Orthorhombic MgPb3S3Se from first principles

The starting structure is that of PbS (Fm-3m), with 1/4 of the S replaced by Se and 1/4 of the Pb replaced by Mg in one ordered arrangement.

How was it computed?
VASP relaxed the cell in r2SCAN, with PBE PAW potentials (Mg, S, Se, Pb_d), a 450 eV cutoff, Gaussian smearing of 0.02 eV. That geometry also served for the hybrid HSE06 (VASP). A copy was also relaxed with PBEsol (VASP).

Computing times, on virtual CPUs of a shared Intel Xeon server
Method | k-points | One run
r2SCAN (VASP) | 6×4×3 | not given
r2SCAN (GPAW) | 6×4×3 | 2.4 min on 4 CPUs
PBEsol (VASP) | 6×4×3 | not given
r2SCAN+rVV10 (VASP) | 6×4×3 | not given
HSE06 (VASP) | 4×3×2 | not given
One run is the wall time to compute the 8-atom cell from scratch, at fixed geometry with those k-points, plus any analysis of its bands, orbitals and charges, which differs between methods.

A machine-learned potential finds that this structure, once disturbed, distorts and gains at least 11 meV per atom. Spin-orbit coupling is left out of the properties listed below, though the crystal holds Pb. The formation energy's elemental references include the S8 molecule.

Where are the atoms?
data_MgPb3S3Se
_symmetry_space_group_name_H-M 'Pmmm'
_symmetry_Int_Tables_number 47
_cell_length_a 4.08
_cell_length_b 5.941
_cell_length_c 8.393
_cell_angle_alpha 90
_cell_angle_beta 90
_cell_angle_gamma 90
loop_
_atom_site_label
_atom_site_fract_x
_atom_site_fract_y
_atom_site_fract_z
Mg1 0.5 0.5 0.5
S1 0 0.5 0.2849
S2 0.5 0 0.5
Se1 0.5 0 0
Pb1 0 0 0.2643
Pb2 0.5 0.5 0

Mg has 6 S at 2.72 to 2.97 Å; Pb has 4 S at 2.84 to 3.14 and 2 Se at 2.97 to 3.01 Å.

What does the calculation predict?
Method | Band gap (eV) | Formation energy (eV/atom) | Volume per atom (Å³)
r2SCAN | 0.19 | −0.826 | 25.43
HSE06 | 0.38 | n/a | n/a
PBEsol | 0.00 | −0.692 | 24.62

What is known of its stability?
At 0 K, SOGGA in the program VASP finds it unstable, with imaginary vibration at the zone centre (down to 104i cm⁻¹).